Relaxed structures from a DFT study of interstitial Cl in Al2O3 (R-3c)

They can include metastable forms and reference structures, such as a clean host or a free molecule. Learned potentials proposed many of the starting structures, and made any amorphous part.

A periodic cell (Al32ClO48, charge +1), relaxed in DD-RSH-CAM:
81
Lattice="-4.7595 -8.2436 0 -9.5189 0 0 -4.7595 -2.7479 -8.6638" pbc="T T T"
Al -14.224 -8.297 -8.444
Al -9.483 -8.332 -8.432
Al -11.899 -4.158 -8.437
Al -7.089 -4.182 -8.428
O -11.035 -5.673 -7.774
O -8.768 -4.299 -7.762
O -11.144 -2.647 -7.669
O -13.296 -9.652 -7.594
O -8.559 -9.679 -7.558
O -15.856 -8.456 -7.597
O -11.138 -8.427 -7.579
O -8.736 -6.865 -7.626
O -13.552 -6.81 -7.559
O -6.183 -5.566 -7.567
O -6.389 -2.697 -7.556
O -13.521 -4.284 -7.543
Al -9.443 -2.767 -6.871
Al -7.036 -7.042 -6.832
Al -11.947 -6.981 -6.748
Al -4.733 -2.791 -6.728
Al -9.705 -5.715 -6.621
Al -16.617 -9.715 -6.253
Al -11.855 -9.669 -6.25
Al -14.261 -5.526 -6.221
O -10.31 -4.139 -6.092
O -10.45 -6.918 -5.481
O -14.977 -9.826 -5.403
O -10.197 -9.763 -5.405
O -12.606 -8.184 -5.422
O -7.807 -8.173 -5.424
O -15.187 -6.929 -5.395
O -12.609 -5.653 -5.378
Cl -7.951 -5.502 -5.414
O -5.44 -4.013 -5.372
O -12.767 -2.803 -5.369
O -8.042 -2.755 -5.377
O -10.257 -4.164 -4.751
Al -14.229 -8.308 -4.577
Al -9.48 -8.252 -4.599
Al -12.004 -4.188 -4.417
Al -6.992 -3.891 -4.388
Al -11.884 -6.899 -4.07
Al -4.668 -2.708 -4.078
Al -7.019 -6.984 -3.957
Al -9.501 -2.718 -3.965
O -10.924 -8.248 -3.277
O -6.145 -8.327 -3.215
O -13.536 -7.018 -3.245
O -8.734 -6.998 -3.25
O -6.364 -5.402 -3.227
O -3.836 -4.134 -3.207
O -6.297 -2.802 -3.192
O -8.734 -1.264 -3.229
O -3.971 -1.251 -3.245
O -11.209 -5.473 -3.107
O -8.486 -4.077 -3.121
O -11.151 -2.872 -3.109
Al -9.483 -5.518 -2.393
Al -4.726 -5.533 -2.389
Al -2.347 -1.415 -2.358
Al -7.087 -1.35 -2.39
Al -14.237 -8.285 -1.904
Al -9.465 -8.252 -1.944
Al -11.839 -4.175 -1.855
Al -7.123 -4.159 -1.824
O -12.595 -8.387 -1.093
O -7.81 -8.386 -1.105
O -10.18 -6.794 -1.089
O -5.453 -6.809 -1.073
O -5.442 -4.288 -1.111
O -3.059 -2.688 -1.094
O -7.848 -2.64 -1.07
O -5.659 -1.378 -1.131
O -12.796 -5.55 -1.049
O -8.018 -5.544 -1.049
O -10.194 -4.286 -1.041
O -10.399 -1.406 -1.031
Al -4.722 -2.755 -0.425
Al -11.843 -6.926 -0.258
Al -7.091 -6.928 -0.228
Al -9.48 -2.788 -0.214

A periodic cell (Al32ClO48, net moment 1 μB), relaxed in DD-RSH-CAM:
81
Lattice="-4.7595 -8.2436 0 -9.5189 0 0 -4.7595 -2.7479 -8.6638" pbc="T T T"
Al -14.222 -8.299 -8.466
Al -9.495 -8.304 -8.42
Al -7.119 -4.175 -8.409
Al -11.869 -4.148 -8.408
O -11.172 -2.54 -7.773
O -11.012 -5.688 -7.717
O -13.319 -9.666 -7.581
O -8.588 -9.654 -7.567
O -15.87 -8.413 -7.639
O -11.148 -8.442 -7.575
O -13.543 -6.813 -7.575
O -8.759 -6.821 -7.631
O -6.169 -5.557 -7.594
O -8.816 -4.261 -7.615
O -13.512 -4.27 -7.546
O -6.394 -2.704 -7.548
Al -7.077 -7.023 -6.89
Al -9.56 -2.735 -6.834
Al -11.93 -6.995 -6.748
Al -4.734 -2.78 -6.709
Al -16.646 -9.682 -6.291
Al -9.867 -5.426 -6.326
Al -11.874 -9.684 -6.241
Al -14.249 -5.538 -6.223
O -10.842 -3.911 -6.185
Cl -7.851 -5.523 -5.479
O -14.984 -9.815 -5.433
O -10.224 -9.756 -5.398
O -12.607 -8.2 -5.419
O -7.814 -8.174 -5.438
O -15.156 -6.95 -5.402
O -10.466 -6.922 -5.447
O -12.606 -5.678 -5.387
O -5.43 -4.022 -5.37
O -12.827 -2.733 -5.381
O -8.03 -2.763 -5.347
O -9.949 -4.431 -4.673
Al -14.225 -8.334 -4.582
Al -9.482 -8.254 -4.595
Al -11.834 -4.146 -4.597
Al -6.96 -3.917 -4.365
Al -11.884 -6.908 -4.064
Al -4.63 -2.729 -4.066
Al -7.004 -6.995 -3.985
Al -9.442 -2.808 -4.004
O -10.918 -8.271 -3.251
O -8.715 -7.001 -3.265
O -6.149 -8.339 -3.222
O -13.534 -7.043 -3.247
O -6.327 -5.421 -3.226
O -3.777 -4.146 -3.244
O -11.135 -2.888 -3.215
O -6.26 -2.817 -3.178
O -8.737 -1.304 -3.238
O -3.959 -1.254 -3.234
O -11.22 -5.515 -3.094
O -8.401 -4.087 -3.077
Al -9.48 -5.52 -2.433
Al -4.699 -5.534 -2.405
Al -7.083 -1.378 -2.37
Al -2.333 -1.437 -2.367
Al -14.24 -8.293 -1.917
Al -9.468 -8.278 -1.926
Al -11.856 -4.181 -1.932
Al -7.094 -4.17 -1.793
O -12.6 -8.389 -1.119
O -7.818 -8.404 -1.074
O -10.166 -6.786 -1.112
O -5.456 -6.82 -1.073
O -12.808 -5.538 -1.074
O -10.192 -4.272 -1.087
O -5.434 -4.302 -1.091
O -3.065 -2.682 -1.077
O -10.403 -1.417 -1.058
O -5.639 -1.405 -1.074
O -8.003 -5.555 -1.036
O -7.827 -2.642 -1.048
Al -11.857 -6.896 -0.323
Al -4.717 -2.817 -0.262
Al -7.09 -6.935 -0.217
Al -9.48 -2.786 -0.224

A periodic cell (Al32ClO48, charge -1), relaxed in DD-RSH-CAM:
81
Lattice="-4.7595 -8.2436 0 -9.5189 0 0 -4.7595 -2.7479 -8.6638" pbc="T T T"
Al -14.213 -8.296 -8.549
Al -9.486 -8.313 -8.42
Al -7.119 -4.172 -8.412
Al -11.766 -4.149 -8.153
O -15.918 -10.674 -7.812
O -15.856 -8.37 -7.679
O -8.71 -6.856 -7.664
O -10.965 -5.797 -7.698
O -13.325 -9.677 -7.583
O -8.601 -9.653 -7.556
O -11.135 -8.473 -7.552
O -13.542 -6.817 -7.591
O -6.155 -5.546 -7.603
O -8.809 -4.253 -7.604
O -13.505 -4.265 -7.523
O -6.394 -2.717 -7.538
Al -7.069 -7.012 -6.913
Al -9.608 -2.742 -6.866
Al -11.931 -7.033 -6.753
Al -4.738 -2.775 -6.696
O -10.969 -3.973 -6.354
Al -16.655 -9.662 -6.328
Al -11.89 -9.711 -6.237
Al -14.246 -5.544 -6.231
Al -9.944 -5.377 -6.192
Cl -7.853 -5.505 -5.503
O -14.995 -9.847 -5.448
O -10.23 -9.762 -5.389
O -12.624 -8.224 -5.417
O -7.814 -8.172 -5.448
O -15.16 -6.958 -5.415
O -10.484 -6.944 -5.417
O -12.615 -5.701 -5.396
O -5.425 -4.024 -5.365
O -12.825 -2.715 -5.382
O -8.028 -2.776 -5.322
Al -11.791 -4.136 -4.679
Al -14.242 -8.36 -4.581
Al -9.485 -8.262 -4.589
O -9.961 -4.508 -4.519
Al -6.936 -3.913 -4.329
Al -11.917 -6.941 -4.059
Al -4.617 -2.723 -4.051
Al -7.003 -6.989 -4.006
Al -9.429 -2.843 -3.992
O -13.565 -7.055 -3.263
O -8.721 -6.976 -3.301
O -10.919 -8.285 -3.234
O -6.162 -8.34 -3.234
O -6.314 -5.435 -3.242
O -3.791 -4.134 -3.242
O -11.144 -2.873 -3.217
O -6.229 -2.797 -3.158
O -8.746 -1.317 -3.228
O -3.954 -1.236 -3.231
O -11.329 -5.567 -3.072
O -8.32 -4.047 -3.047
Al -9.557 -5.422 -2.695
Al -4.703 -5.531 -2.411
Al -2.332 -1.43 -2.363
Al -7.078 -1.383 -2.283
Al -11.878 -4.172 -1.956
Al -14.232 -8.288 -1.92
Al -9.47 -8.254 -1.916
Al -7.091 -4.166 -1.734
O -10.156 -6.76 -1.154
O -10.179 -4.245 -1.154
O -12.606 -8.354 -1.138
O -7.811 -8.393 -1.079
O -5.457 -6.827 -1.071
O -12.825 -5.534 -1.086
O -5.422 -4.307 -1.089
O -3.064 -2.674 -1.074
O -10.397 -1.405 -1.057
O -7.953 -5.549 -0.999
O -7.799 -2.631 -1.005
O -5.621 -1.392 -1.015
Al -11.84 -6.876 -0.391
Al -7.085 -6.931 -0.208
Al -9.455 -2.771 -0.236
Al -4.702 -2.835 -0.212

A periodic cell (Al32ClO48, charge +1), relaxed in r2SCAN:
81
Lattice="-4.7595 -8.2436 0 -9.5189 0 0 -4.7595 -2.7479 -8.6638" pbc="T T T"
Al -14.223 -8.296 -8.443
Al -9.486 -8.327 -8.433
Al -11.897 -4.155 -8.446
Al -7.092 -4.176 -8.426
O -11.043 -5.673 -7.778
O -8.773 -4.291 -7.726
O -11.145 -2.645 -7.673
O -13.301 -9.651 -7.588
O -8.564 -9.676 -7.56
O -15.856 -8.453 -7.6
O -11.133 -8.424 -7.577
O -13.553 -6.81 -7.561
O -8.742 -6.847 -7.631
O -6.189 -5.56 -7.568
O -6.389 -2.697 -7.553
O -13.516 -4.278 -7.548
Al -9.459 -2.762 -6.854
Al -7.045 -7.033 -6.836
Al -11.945 -6.977 -6.748
Al -4.73 -2.793 -6.724
Al -9.711 -5.682 -6.606
Al -16.618 -9.704 -6.258
Al -11.857 -9.669 -6.248
Al -14.256 -5.523 -6.224
O -10.429 -4.118 -6.085
O -10.443 -6.911 -5.475
O -14.977 -9.834 -5.403
O -10.201 -9.764 -5.404
O -12.607 -8.186 -5.419
O -7.815 -8.172 -5.426
O -15.182 -6.924 -5.401
O -12.602 -5.654 -5.383
Cl -7.947 -5.5 -5.425
O -5.442 -4.021 -5.371
O -12.762 -2.797 -5.375
O -8.048 -2.765 -5.38
O -10.173 -4.233 -4.713
Al -14.234 -8.306 -4.581
Al -9.484 -8.253 -4.595
Al -11.961 -4.183 -4.441
Al -6.992 -3.906 -4.388
Al -11.88 -6.902 -4.071
Al -4.658 -2.721 -4.075
Al -7.021 -6.984 -3.97
Al -9.485 -2.721 -3.962
O -10.926 -8.255 -3.273
O -13.534 -7.018 -3.251
O -8.73 -6.993 -3.255
O -6.148 -8.331 -3.219
O -6.363 -5.406 -3.233
O -3.823 -4.14 -3.211
O -6.289 -2.807 -3.187
O -8.727 -1.263 -3.231
O -3.967 -1.254 -3.246
O -11.211 -5.486 -3.1
O -8.483 -4.08 -3.113
O -11.15 -2.87 -3.134
Al -9.482 -5.521 -2.391
Al -4.721 -5.537 -2.396
Al -7.085 -1.356 -2.389
Al -2.346 -1.414 -2.359
Al -14.238 -8.282 -1.907
Al -9.466 -8.255 -1.942
Al -11.848 -4.175 -1.866
Al -7.116 -4.157 -1.824
O -12.596 -8.381 -1.095
O -7.816 -8.386 -1.095
O -10.181 -6.798 -1.085
O -5.458 -6.812 -1.074
O -12.797 -5.546 -1.052
O -8.013 -5.544 -1.05
O -5.441 -4.294 -1.11
O -3.062 -2.684 -1.088
O -7.853 -2.64 -1.076
O -5.651 -1.38 -1.121
O -10.2 -4.28 -1.048
O -10.396 -1.404 -1.041
Al -4.725 -2.77 -0.406
Al -11.848 -6.918 -0.264
Al -7.094 -6.927 -0.226
Al -9.485 -2.785 -0.217

A periodic cell (Al32ClO48, charge +1), relaxed in r2SCAN:
81
Lattice="-4.7595 -8.2436 0 -9.5189 0 0 -4.7595 -2.7479 -8.6638" pbc="T T T"
Al -14.223 -8.295 -8.444
Al -9.486 -8.331 -8.436
Al -11.893 -4.154 -8.437
Al -7.087 -4.176 -8.43
O -11.04 -5.681 -7.785
O -8.767 -4.295 -7.753
O -11.138 -2.644 -7.667
O -8.561 -9.672 -7.56
O -13.296 -9.646 -7.589
O -15.854 -8.455 -7.597
O -11.13 -8.42 -7.575
O -8.726 -6.86 -7.636
O -13.555 -6.809 -7.562
O -6.187 -5.555 -7.566
O -6.386 -2.697 -7.554
O -13.516 -4.279 -7.544
Al -9.443 -2.767 -6.862
Al -7.038 -7.031 -6.832
Al -11.946 -6.972 -6.749
Al -4.726 -2.79 -6.727
Al -9.696 -5.723 -6.619
Al -16.615 -9.712 -6.257
Al -11.854 -9.668 -6.247
Al -14.259 -5.526 -6.225
O -10.331 -4.152 -6.106
O -10.441 -6.919 -5.469
O -14.978 -9.83 -5.403
O -10.2 -9.763 -5.403
O -12.605 -8.185 -5.421
O -7.81 -8.172 -5.426
O -15.186 -6.924 -5.398
O -12.605 -5.651 -5.386
Cl -7.956 -5.499 -5.416
O -5.441 -4.021 -5.373
O -12.765 -2.805 -5.374
O -8.048 -2.765 -5.382
O -10.246 -4.196 -4.716
Al -14.233 -8.308 -4.582
Al -9.478 -8.256 -4.592
Al -11.999 -4.19 -4.422
Al -6.996 -3.901 -4.389
Al -11.881 -6.905 -4.073
Al -4.672 -2.714 -4.072
Al -7.026 -6.981 -3.968
Al -9.499 -2.719 -3.961
O -10.924 -8.255 -3.273
O -13.538 -7.014 -3.253
O -8.737 -6.992 -3.256
O -6.147 -8.332 -3.221
O -6.367 -5.403 -3.233
O -3.84 -4.134 -3.203
O -6.295 -2.804 -3.179
O -8.729 -1.263 -3.232
O -3.967 -1.252 -3.244
O -11.219 -5.487 -3.098
O -8.487 -4.076 -3.122
O -11.154 -2.872 -3.112
Al -9.483 -5.514 -2.397
Al -4.725 -5.537 -2.392
Al -7.09 -1.35 -2.386
Al -2.348 -1.41 -2.356
Al -14.237 -8.284 -1.91
Al -9.467 -8.254 -1.939
Al -11.847 -4.177 -1.854
Al -7.115 -4.156 -1.828
O -12.598 -8.38 -1.091
O -7.812 -8.38 -1.101
O -10.182 -6.796 -1.086
O -5.458 -6.813 -1.079
O -12.797 -5.551 -1.053
O -8.013 -5.543 -1.052
O -5.441 -4.295 -1.106
O -3.057 -2.685 -1.089
O -7.851 -2.638 -1.078
O -5.657 -1.377 -1.12
O -10.198 -4.28 -1.044
O -10.393 -1.401 -1.036
Al -4.722 -2.764 -0.415
Al -11.845 -6.92 -0.261
Al -7.092 -6.924 -0.227
Al -9.479 -2.785 -0.217

A periodic cell (Al32ClO48, charge +4, atomic moments summing to 0.8 μB), relaxed in r2SCAN:
81
Lattice="-4.7595 -8.2436 0 -9.5189 0 0 -4.7595 -2.7479 -8.6638" pbc="T T T"
Al -9.501 -8.263 -8.431
Al -14.246 -8.214 -8.43
Al -7.156 -4.106 -8.43
O -13.342 -9.603 -7.623
O -11.156 -8.353 -7.623
O -15.898 -8.337 -7.56
O -8.783 -6.77 -7.558
O -6.225 -5.474 -7.559
O -6.407 -2.625 -7.623
O -8.603 -9.609 -7.522
O -13.531 -6.762 -7.521
O -10.949 -5.505 -7.532
O -13.562 -4.231 -7.533
O -8.772 -4.21 -7.523
O -11.152 -2.602 -7.531
Al -11.887 -4.113 -6.86
Al -11.854 -6.915 -6.759
Al -9.478 -2.684 -6.758
Al -4.811 -2.743 -6.76
Al -7.128 -6.862 -6.739
Al -11.889 -9.609 -6.482
Al -16.635 -9.558 -6.226
Al -14.319 -5.5 -6.226
Al -9.473 -5.523 -6.226
O -12.568 -5.49 -5.485
O -10.36 -4.014 -5.484
O -12.74 -2.838 -5.485
O -14.986 -9.736 -5.41
O -7.853 -8.116 -5.415
O -15.2 -6.861 -5.416
O -10.449 -6.863 -5.41
O -7.854 -5.609 -5.416
O -5.472 -3.985 -5.411
O -10.354 -9.713 -5.345
O -12.567 -8.232 -5.342
O -7.984 -2.644 -5.345
Al -14.316 -8.217 -4.6
Al -9.469 -8.203 -4.6
Al -7.122 -4.164 -4.601
Al -11.889 -4.113 -4.337
Al -7.128 -6.86 -4.086
Al -11.853 -6.811 -4.06
Al -4.724 -2.794 -4.061
Al -9.566 -2.731 -4.059
Al -7.128 -1.365 -3.937
O -10.954 -8.223 -3.288
O -6.219 -8.246 -3.268
O -13.534 -6.952 -3.316
O -8.783 -6.956 -3.269
O -6.383 -5.379 -3.268
O -8.606 -4.118 -3.313
O -6.396 -2.867 -3.288
O -4.006 -1.267 -3.313
O -8.794 -1.247 -3.285
O -11.157 -5.369 -3.202
O -3.824 -4.117 -3.202
O -11.163 -2.851 -3.203
Al -9.495 -5.465 -2.4
Al -4.734 -5.51 -2.4
Al -2.394 -1.367 -2.401
Al -14.335 -8.245 -2.016
Al -9.486 -8.171 -2.018
Al -7.086 -4.166 -2.017
Al -11.89 -4.111 -1.806
O -7.873 -8.356 -1.12
O -12.701 -8.15 -1.108
O -10.245 -6.767 -1.08
O -5.466 -6.758 -1.119
O -8.05 -5.472 -1.12
O -5.489 -4.213 -1.08
O -7.979 -2.802 -1.102
O -10.412 -1.363 -1.08
O -5.468 -1.395 -1.114
O -12.813 -5.494 -1.046
O -10.23 -4.226 -1.046
O -3.105 -2.62 -1.046
Cl -7.126 -1.366 -0.877
Al -7.13 -6.863 -0.363
Al -11.844 -6.783 -0.154
Al -4.705 -2.818 -0.153
Al -9.599 -2.741 -0.154

A periodic cell (Al32ClO48, charge +2, atomic moments summing to 0.9 μB), relaxed in r2SCAN:
81
Lattice="-4.7595 -8.2436 0 -9.5189 0 0 -4.7595 -2.7479 -8.6638" pbc="T T T"
Al -14.327 -8.169 -8.405
Al -9.547 -8.249 -8.429
Al -7.119 -4.164 -8.405
Cl -12.123 -4.404 -7.652
O -13.459 -9.677 -7.6
O -8.612 -9.636 -7.577
O -11.221 -8.385 -7.575
O -15.966 -8.335 -7.604
O -13.581 -6.726 -7.573
O -8.807 -6.746 -7.598
O -10.837 -5.666 -7.579
O -6.275 -5.532 -7.582
O -13.863 -4.187 -7.621
O -8.851 -4.088 -7.592
O -6.488 -2.633 -7.581
O -10.952 -2.452 -7.528
Al -7.178 -6.886 -6.756
Al -11.964 -6.947 -6.689
Al -4.839 -2.691 -6.701
Al -16.673 -9.596 -6.251
Al -9.558 -2.73 -6.345
Al -11.939 -9.643 -6.239
Al -14.385 -5.528 -6.213
Al -9.53 -5.547 -6.201
O -7.912 -8.125 -5.459
O -12.847 -2.771 -5.456
O -10.295 -9.752 -5.442
O -12.7 -8.175 -5.436
O -15.26 -6.904 -5.408
O -10.505 -6.897 -5.427
O -12.695 -5.649 -5.401
O -7.891 -5.596 -5.436
O -10.287 -4.072 -5.367
O -5.545 -4.014 -5.39
O -15.079 -9.729 -5.281
O -8.082 -2.729 -5.325
Al -9.564 -8.265 -4.729
Al -11.957 -4.152 -4.562
Al -14.322 -8.241 -4.519
Al -7.171 -4.132 -4.529
Al -11.96 -6.901 -4.063
Al -7.169 -6.876 -4.107
Al -4.818 -2.782 -4.078
Al -9.538 -2.741 -3.877
O -4.009 -1.282 -3.354
O -11.032 -8.303 -3.324
O -13.621 -6.969 -3.279
O -8.843 -6.972 -3.328
O -8.638 -4.18 -3.265
O -6.297 -8.234 -3.211
O -11.217 -5.433 -3.222
O -6.463 -5.4 -3.246
O -3.873 -4.129 -3.247
O -11.212 -2.906 -3.211
O -6.434 -2.853 -3.204
O -8.844 -1.236 -3.199
Al -9.553 -5.512 -2.42
Al -4.808 -5.506 -2.422
Al -2.404 -1.411 -2.428
Al -9.556 -8.283 -2.302
Al -7.216 -1.378 -2.222
Al -14.314 -8.232 -1.912
Al -11.951 -4.152 -1.918
Al -7.191 -4.145 -1.932
O -12.684 -8.276 -1.167
O -8.004 -2.73 -1.215
O -8.032 -8.305 -1.054
O -10.264 -6.9 -1.08
O -5.527 -6.759 -1.076
O -12.875 -5.494 -1.079
O -8.128 -5.529 -1.07
O -10.3 -4.289 -1.086
O -5.538 -4.267 -1.096
O -3.147 -2.627 -1.079
O -10.536 -1.367 -1.093
O -5.534 -1.294 -1.128
Al -12.017 -6.903 -0.266
Al -7.13 -6.836 -0.25
Al -9.549 -2.759 -0.318
Al -4.798 -2.815 -0.323
Al -4.838 -0.02 -0.001

A periodic cell (Al32ClO48, charge +2, atomic moments summing to 0.9 μB), relaxed in r2SCAN:
81
Lattice="-4.7595 -8.2436 0 -9.5189 0 0 -4.7595 -2.7479 -8.6638" pbc="T T T"
Al -14.302 -8.28 -8.477
Al -9.526 -8.276 -8.467
Al -7.143 -4.187 -8.434
Al -11.903 -4.171 -8.266
O -13.393 -9.679 -7.714
O -11.197 -8.363 -7.67
O -8.62 -9.631 -7.559
O -15.929 -8.423 -7.588
O -13.55 -6.84 -7.56
O -8.816 -6.808 -7.607
O -6.216 -5.574 -7.595
O -10.981 -5.547 -7.552
O -13.558 -4.301 -7.568
O -6.377 -2.699 -7.63
O -8.783 -4.267 -7.539
O -11.198 -2.669 -7.537
Al -7.164 -6.979 -6.783
Al -11.897 -6.917 -6.756
Al -4.721 -2.781 -6.795
Al -11.933 -9.642 -6.65
Al -9.544 -2.75 -6.745
Al -14.245 -5.59 -6.306
Al -9.608 -5.537 -6.294
Al -16.663 -9.66 -6.24
O -8.107 -2.467 -5.467
O -15.041 -9.751 -5.393
O -10.402 -9.71 -5.403
O -12.626 -8.253 -5.396
O -7.866 -8.203 -5.413
O -15.242 -6.881 -5.423
O -10.482 -6.938 -5.414
O -8.064 -5.862 -5.375
O -12.627 -5.669 -5.42
O -10.24 -4.033 -5.419
O -5.273 -3.973 -5.418
O -12.842 -2.756 -5.398
Cl -7.009 -4.458 -5.344
Al -14.368 -8.249 -4.592
Al -9.472 -8.248 -4.589
Al -11.909 -4.149 -4.568
Al -7.16 -1.451 -4.331
Al -11.922 -6.844 -4.081
Al -9.549 -2.866 -4.066
Al -7.144 -6.902 -4.014
Al -4.721 -2.815 -4.01
O -11.103 -8.36 -3.277
O -13.555 -7.055 -3.263
O -11.188 -5.416 -3.257
O -11.199 -2.904 -3.254
O -8.676 -1.346 -3.253
O -4.059 -1.29 -3.252
O -6.196 -8.317 -3.246
O -8.843 -7.059 -3.238
O -3.834 -4.181 -3.237
O -8.695 -4.13 -3.164
O -6.406 -2.691 -3.203
O -6.398 -5.546 -3.118
Al -4.765 -5.553 -2.4
Al -9.547 -5.52 -2.42
Al -2.38 -1.434 -2.414
Al -7.175 -4.19 -2.109
Al -7.124 -1.426 -2.03
Al -14.281 -8.282 -1.912
Al -9.499 -8.283 -1.903
Al -11.914 -4.169 -1.911
O -7.849 -8.417 -1.12
O -10.297 -6.824 -1.121
O -5.459 -6.824 -1.067
O -12.832 -5.55 -1.087
O -8.11 -5.53 -1.133
O -10.293 -4.291 -1.053
O -5.505 -4.252 -1.128
O -3.12 -2.672 -1.085
O -10.422 -1.44 -1.11
O -12.662 -8.398 -1.003
O -7.845 -2.715 -1.008
O -5.653 -1.365 -0.978
Al -7.155 -6.884 -0.455
Al -9.523 -2.816 -0.268
Al -4.76 -2.816 -0.254
Al -11.908 -6.899 -0.225
